Relaxed structures: K2CdGeO4

Films of K2CdGeO4 with (100) faces were cut to different thicknesses. Each has the bulk's composition, and bare surfaces. Indices refer to the conventional cell of the ordered crystal (I-4). The in-plane lattice was held at the bulk's, and all atoms relaxed.

K2CdGeO4 (I-4), relaxed in r2SCAN+D3(BJ)-ATM:
{"group": "I-4", "cell": {"a": 5.929, "c": 7.428}, "sites": [["Cd", "2b", 0, 0, 0.5], ["Ge", "2c", 0, 0.5, 0.25], ["K", "2a", 0, 0, 0], ["K", "2d", 0, 0.5, 0.75], ["O", "8g", 0.1483, 0.7048, 0.3752]]}

The (100) surface of K2CdGeO4 (I-4), 5.9 Å film, relaxed in r2SCAN:
16
Lattice="5.928 0 0 0 7.5438 0 0 0 18.3825" pbc="T T F"
K 0.22 6.162 6.888
O 1.516 1.083 7.001
O 5.718 3.454 7.597
K 3.057 3.471 7.656
Ge 0.228 1.785 7.971
O 4.839 0.63 8.074
Cd 2.767 0.33 8.634
O 1.95 5.715 8.792
O 1.014 1.943 9.591
Cd 0.197 4.102 9.749
O 4.053 4.402 10.308
Ge 2.736 5.557 10.412
K 5.835 7.243 10.726
O 3.174 7.226 10.786
O 1.448 4.855 11.382
K 2.744 2.39 11.495

The (100) surface of K2CdGeO4 (I-4), 5.9 Å film, relaxed in PBEsol:
16
Lattice="5.8762 0 0 0 7.6606 0 0 0 18.3825" pbc="T T F"
K 0.273 6.287 6.903
O 1.59 1.175 7.064
O 5.654 3.485 7.631
K 3.018 3.527 7.659
O 4.861 0.578 8.03
Ge 0.244 1.812 8.023
Cd 2.809 0.306 8.617
O 2.016 5.813 8.693
O 0.922 1.982 9.689
Cd 0.129 4.136 9.765
O 3.953 4.408 10.353
Ge 2.694 5.642 10.359
K 5.796 7.357 10.724
O 3.161 7.315 10.751
O 1.348 5.006 11.319
K 2.665 2.457 11.48

The (100) surface of K2CdGeO4 (I-4), 5.9 Å film, relaxed in r2SCAN+D3(BJ)-ATM:
16
Lattice="5.9286 0 0 0 7.4305 0 0 0 18.3825" pbc="T T F"
K 0.23 6.048 6.868
O 1.517 1.063 6.977
O 5.711 3.423 7.586
K 3.062 3.435 7.659
Ge 0.23 1.758 7.951
O 4.843 0.604 8.068
Cd 2.77 0.334 8.63
O 1.935 5.627 8.816
O 1.029 1.912 9.566
Cd 0.194 4.049 9.753
O 4.05 4.319 10.314
Ge 2.734 5.473 10.432
K 5.831 7.15 10.723
O 3.182 7.139 10.797
O 1.447 4.778 11.405
K 2.734 2.332 11.514

The (100) surface of K2CdGeO4 (I-4), 8.8 Å film, relaxed in r2SCAN:
24
Lattice="5.928 0 0 0 7.5438 0 0 0 21.3203" pbc="T T F"
O 0.671 0.64 6.892
O 5.252 3.354 6.955
K 2.733 3.776 7.528
K 5.551 5.832 7.727
Ge 5.69 1.906 7.751
Cd 2.407 0.47 8.035
O 4.34 1.037 8.558
O 0.912 2.258 9.107
O 2.037 6.352 9.418
O 4.148 4.519 9.781
K 0 0.091 10.66
K 2.964 2.162 10.66
Cd 0 3.628 10.66
Ge 2.964 5.499 10.66
O 1.78 4.519 11.54
O 3.891 6.352 11.902
O 5.016 2.258 12.213
O 1.588 1.037 12.762
Cd 3.521 0.47 13.285
Ge 0.238 1.906 13.57
K 0.377 5.832 13.594
K 3.195 3.776 13.793
O 5.257 0.64 14.429
O 0.676 3.354 14.365

The (100) surface of K2CdGeO4 (I-4), 8.8 Å film, relaxed in PBEsol:
24
Lattice="5.8762 0 0 0 7.6606 0 0 0 21.3203" pbc="T T F"
O 0.633 0.616 6.946
O 5.232 3.396 6.943
K 2.738 3.762 7.531
K 5.55 5.87 7.747
Ge 5.632 1.943 7.77
Cd 2.368 0.468 8.085
O 4.258 1.126 8.61
O 0.908 2.306 9.13
O 1.986 6.442 9.423
O 4.117 4.602 9.759
K 0 0.149 10.66
K 2.938 2.277 10.66
Cd 0 3.698 10.66
Ge 2.938 5.59 10.66
O 1.759 4.602 11.561
O 3.89 6.442 11.897
O 4.968 2.306 12.19
O 1.618 1.126 12.71
Cd 3.508 0.468 13.235
Ge 0.244 1.943 13.551
K 0.327 5.87 13.573
K 3.138 3.762 13.789
O 5.243 0.616 14.375
O 0.644 3.396 14.377

The (100) surface of K2CdGeO4 (I-4), 8.8 Å film, relaxed in r2SCAN+D3(BJ)-ATM:
24
Lattice="5.9286 0 0 0 7.4305 0 0 0 21.3203" pbc="T T F"
O 0.689 0.635 6.867
O 5.212 3.31 6.951
K 2.708 3.77 7.529
Ge 5.688 1.875 7.743
K 5.539 5.758 7.739
Cd 2.416 0.47 8.015
O 4.363 0.97 8.554
O 0.915 2.235 9.093
O 2.03 6.258 9.42
O 4.143 4.436 9.774
K 0 0.076 10.66
K 2.964 2.086 10.66
Cd 0 3.581 10.66
Ge 2.964 5.413 10.66
O 1.785 4.436 11.546
O 3.898 6.258 11.9
O 5.014 2.235 12.227
O 1.566 0.97 12.767
Cd 3.512 0.47 13.305
Ge 0.241 1.875 13.577
K 0.39 5.758 13.581
K 3.221 3.77 13.792
O 0.717 3.31 14.37
O 5.24 0.635 14.453

The (100) surface of K2CdGeO4 (I-4), 8.8 Å film, relaxed in HSE06:
24
Lattice="5.8458 0 0 0 7.9556 0 0 0 21.3203" pbc="T T F"
O 5.422 3.488 6.897
O 0.562 0.6 7.06
K 2.826 3.748 7.447
K 5.639 5.981 7.715
Ge 5.633 2.028 7.773
Cd 2.352 0.45 8.143
O 4.123 1.451 8.525
O 0.875 2.362 9.167
O 2.018 6.713 9.445
O 4.112 4.825 9.794
K 0 0.19 10.66
K 2.923 2.483 10.66
Cd 0 3.804 10.66
Ge 2.923 5.808 10.66
O 1.734 4.825 11.527
O 3.827 6.713 11.875
O 4.971 2.362 12.153
O 1.723 1.451 12.795
Cd 3.494 0.45 13.178
Ge 0.213 2.028 13.547
K 0.207 5.981 13.606
K 3.02 3.748 13.873
O 5.283 0.6 14.26
O 0.424 3.488 14.423

The (100) surface of K2CdGeO4 (I-4), 11.8 Å film, relaxed in r2SCAN:
32
Lattice="5.928 0 0 0 7.5438 0 0 0 24.2581" pbc="T T F"
O 0.799 0.649 6.965
O 5.509 3.397 7.064
K 5.749 5.835 7.558
Ge 5.866 1.922 7.838
K 2.969 3.756 7.771
Cd 2.552 0.457 8.127
O 4.433 1.203 8.652
O 1.099 2.158 9.229
O 2.132 6.137 9.186
O 4.521 4.85 9.881
K 0.05 7.414 10.459
Cd 0.231 3.632 10.618
Ge 3.084 5.598 10.589
K 3.171 1.965 11.026
O 2.041 4.503 11.49
O 3.63 6.873 11.677
O 5.262 3.101 12.581
O 0.923 0.731 12.769
K 5.721 5.737 13.232
Cd 2.733 7.404 13.64
Ge 5.808 1.826 13.669
K 2.914 3.643 13.799
O 4.371 1.078 14.377
O 1.865 5.93 15.029
O 0.832 2.366 15.072
O 4.459 4.975 15.606
Cd 0.412 4.229 16.131
Ge 3.026 5.694 16.42
K 5.923 7.528 16.487
K 3.143 2.063 16.7
O 3.383 7.169 17.194
O 2.165 4.421 17.293

The (100) surface of K2CdGeO4 (I-4), 11.8 Å film, relaxed in PBEsol:
32
Lattice="5.8762 0 0 0 7.6606 0 0 0 24.2581" pbc="T T F"
O 0.727 0.605 7.054
O 5.469 3.424 7.059
K 5.777 5.847 7.553
Ge 5.787 1.954 7.875
K 2.976 3.777 7.864
Cd 2.506 0.463 8.18
O 4.319 1.326 8.726
O 2.105 6.236 9.198
O 1.078 2.199 9.268
O 4.543 5.004 9.867
K 0.017 7.566 10.441
Cd 0.228 3.707 10.613
Ge 3.072 5.691 10.599
K 3.103 1.974 11.083
O 2.063 4.535 11.479
O 3.6 6.976 11.7
O 5.214 3.146 12.558
O 0.875 0.705 12.779
K 5.711 5.805 13.175
Cd 2.71 7.537 13.645
Ge 5.742 1.86 13.659
K 2.921 3.736 13.817
O 4.271 1.173 14.391
O 1.86 6.029 14.99
O 0.833 2.406 15.061
O 4.495 5.156 15.532
Cd 0.432 4.293 16.078
Ge 3.028 5.784 16.383
K 5.838 7.608 16.394
K 3.037 2.016 16.705
O 2.211 4.435 17.204
O 3.346 7.255 17.199

The (100) surface of K2CdGeO4 (I-4), 11.8 Å film, relaxed in r2SCAN+D3(BJ)-ATM:
32
Lattice="5.9286 0 0 0 7.4305 0 0 0 24.2581" pbc="T T F"
O 0.829 0.658 6.925
O 5.472 3.361 7.051
K 5.705 5.783 7.587
K 2.937 3.726 7.728
Ge 5.868 1.896 7.82
Cd 2.558 0.45 8.106
O 4.465 1.12 8.635
O 1.102 2.138 9.21
O 2.114 6.038 9.191
O 4.476 4.715 9.876
K 0.064 7.289 10.471
Cd 0.225 3.569 10.633
Ge 3.071 5.508 10.592
K 3.183 1.953 10.992
O 2.006 4.461 11.523
O 3.652 6.777 11.666
O 5.241 3.062 12.592
O 0.958 0.745 12.735
K 5.71 5.668 13.266
Cd 2.739 7.285 13.626
Ge 5.822 1.793 13.666
K 2.9 3.574 13.788
O 4.417 1 14.382
O 1.862 5.853 15.048
O 0.85 2.323 15.068
O 4.428 4.836 15.623
Cd 0.406 4.166 16.152
Ge 3.025 5.611 16.438
K 0.027 0.011 16.53
K 3.188 2.068 16.671
O 3.421 7.077 17.207
O 2.135 4.373 17.333

The (100) surface of K2CdGeO4 (I-4), 11.8 Å film, relaxed in HSE06:
32
Lattice="5.8458 0 0 0 7.9556 0 0 0 24.2581" pbc="T T F"
O 0.698 0.628 7.174
O 5.596 3.518 7.156
K 5.844 6.021 7.542
K 3.004 3.874 7.895
Ge 5.796 2.021 7.955
Cd 2.534 0.457 8.217
O 4.272 1.494 8.731
O 2.245 6.455 9.113
O 1.074 2.234 9.362
O 4.681 5.319 9.973
K 0.044 7.87 10.465
Cd 0.281 3.844 10.629
Ge 3.127 5.923 10.558
K 3.129 2.04 11.141
O 2.168 4.693 11.36
O 3.479 7.252 11.658
O 5.289 3.275 12.6
O 0.755 0.716 12.898
K 5.64 6.018 13.117
Cd 2.642 7.822 13.629
Ge 5.642 1.945 13.7
K 2.878 3.892 13.793
O 4.088 1.341 14.285
O 1.849 6.212 14.896
O 0.678 2.478 15.145
O 4.497 5.472 15.527
Cd 0.389 4.435 16.041
Ge 2.973 5.999 16.303
K 5.764 7.851 16.363
K 2.925 2.044 16.716
O 2.225 4.606 17.084
O 3.173 7.496 17.102

The (100) surface of K2CdGeO4 (I-4), 14.7 Å film, relaxed in r2SCAN:
40
Lattice="5.928 0 0 0 7.5438 0 0 0 27.196" pbc="T T F"
O 0.718 0.701 6.877
O 5.324 3.409 7.064
K 2.767 3.808 7.628
K 5.564 5.904 7.641
Ge 5.745 1.924 7.792
Cd 2.45 0.499 8.04
O 4.385 1.058 8.59
O 0.988 2.206 9.163
O 1.999 6.255 9.224
O 4.177 4.606 9.806
Cd 0.07 3.687 10.538
Ge 2.931 5.582 10.578
K 0.028 7.537 10.619
K 3.056 1.97 10.878
O 1.75 4.668 11.526
O 3.718 6.702 11.694
O 5.111 2.861 12.382
O 1.232 0.92 12.774
Ge 0 1.879 13.598
K 2.964 3.696 13.598
K 0 5.51 13.598
Cd 2.964 7.43 13.598
O 4.696 0.92 14.422
O 0.817 2.861 14.814
O 2.21 6.702 15.502
O 4.178 4.668 15.67
K 2.872 1.97 16.318
Ge 2.997 5.582 16.618
K 5.9 7.537 16.577
Cd 5.858 3.687 16.658
O 1.751 4.606 17.39
O 4.94 2.206 18.032
O 3.929 6.255 17.971
O 1.543 1.058 18.606
Cd 3.478 0.499 19.156
Ge 0.183 1.924 19.404
K 3.161 3.808 19.568
K 0.364 5.904 19.555
O 0.604 3.409 20.132
O 5.21 0.701 20.319

The (100) surface of K2CdGeO4 (I-4), 14.7 Å film, relaxed in PBEsol:
40
Lattice="5.8762 0 0 0 7.6606 0 0 0 27.196" pbc="T T F"
O 0.643 0.667 6.952
O 5.279 3.446 7.05
K 2.755 3.8 7.673
K 5.549 5.93 7.662
Ge 5.658 1.962 7.825
Cd 2.386 0.502 8.095
O 4.266 1.169 8.664
O 0.953 2.256 9.201
O 1.944 6.378 9.272
O 4.14 4.706 9.775
K 5.855 0.033 10.619
Cd 0.032 3.748 10.559
Ge 2.894 5.662 10.6
K 2.976 2.047 10.91
O 1.72 4.706 11.531
O 3.716 6.729 11.758
O 5.031 2.89 12.389
O 1.22 0.935 12.748
Ge 0 1.906 13.598
K 2.938 3.832 13.598
K 0 5.611 13.598
Cd 2.938 7.58 13.598
O 4.656 0.935 14.448
O 0.846 2.89 14.807
O 2.16 6.729 15.438
O 4.156 4.706 15.665
K 2.901 2.047 16.286
K 0.021 0.033 16.577
Cd 5.845 3.748 16.637
Ge 2.982 5.662 16.596
O 1.736 4.706 17.421
O 3.932 6.378 17.924
O 4.923 2.256 17.995
O 1.61 1.169 18.532
Cd 3.49 0.502 19.101
Ge 0.219 1.962 19.371
K 3.121 3.8 19.523
K 0.327 5.93 19.534
O 0.597 3.446 20.146
O 5.233 0.667 20.244

The (100) surface of K2CdGeO4 (I-4), 14.7 Å film, relaxed in r2SCAN+D3(BJ)-ATM:
40
Lattice="5.9286 0 0 0 7.4305 0 0 0 27.196" pbc="T T F"
O 0.752 0.696 6.855
O 5.309 3.367 7.045
K 2.764 3.786 7.608
K 5.568 5.831 7.657
Ge 5.761 1.896 7.779
Cd 2.475 0.497 8.028
O 4.421 1.003 8.582
O 1.008 2.188 9.146
O 2.004 6.157 9.23
O 4.183 4.517 9.804
Cd 0.088 3.639 10.543
Ge 2.945 5.496 10.581
K 0.048 7.421 10.619
K 3.076 1.931 10.867
O 1.766 4.599 11.545
O 3.739 6.618 11.688
O 5.116 2.824 12.379
O 1.234 0.894 12.773
Ge 0 1.846 13.598
K 2.964 3.597 13.598
K 0 5.442 13.598
Cd 2.964 7.294 13.598
O 4.694 0.894 14.422
O 0.812 2.824 14.817
O 2.189 6.618 15.508
O 4.162 4.599 15.651
K 2.853 1.931 16.329
Ge 2.983 5.496 16.615
K 5.881 7.421 16.577
Cd 5.841 3.639 16.653
O 1.746 4.517 17.392
O 3.924 6.157 17.966
O 4.921 2.188 18.05
O 1.507 1.003 18.614
Cd 3.454 0.497 19.168
Ge 0.167 1.896 19.417
K 0.361 5.831 19.539
K 3.164 3.786 19.588
O 0.619 3.367 20.15
O 5.176 0.696 20.341

The (100) surface of K2CdGeO4 (I-4), 14.7 Å film, relaxed in HSE06:
40
Lattice="5.8458 0 0 0 7.9556 0 0 0 27.196" pbc="T T F"
O 5.407 3.523 7.023
O 0.547 0.647 7.082
K 5.632 6.049 7.617
K 2.822 3.822 7.656
Ge 5.626 2.042 7.852
Cd 2.344 0.514 8.176
O 4.131 1.47 8.648
O 0.903 2.323 9.242
O 1.972 6.712 9.372
O 4.144 4.962 9.756
K 5.749 0.07 10.63
Cd 5.84 3.875 10.551
Ge 2.894 5.863 10.614
K 2.895 2.22 10.957
O 1.73 4.832 11.445
O 3.701 6.828 11.854
O 5.02 2.98 12.398
O 1.213 1.002 12.779
Ge 0 1.988 13.598
K 2.923 4.087 13.598
K 0 5.789 13.598
Cd 2.923 7.893 13.598
O 4.633 1.002 14.417
O 0.825 2.98 14.798
O 2.145 6.828 15.342
O 4.115 4.832 15.751
K 2.951 2.22 16.239
K 0.097 0.07 16.566
Cd 0.006 3.875 16.645
Ge 2.952 5.863 16.582
O 1.702 4.962 17.44
O 3.874 6.712 17.824
O 4.942 2.323 17.954
O 1.715 1.47 18.548
Cd 3.502 0.514 19.02
Ge 0.22 2.042 19.344
K 3.023 3.822 19.54
K 0.214 6.049 19.579
O 5.299 0.647 20.114
O 0.439 3.523 20.173
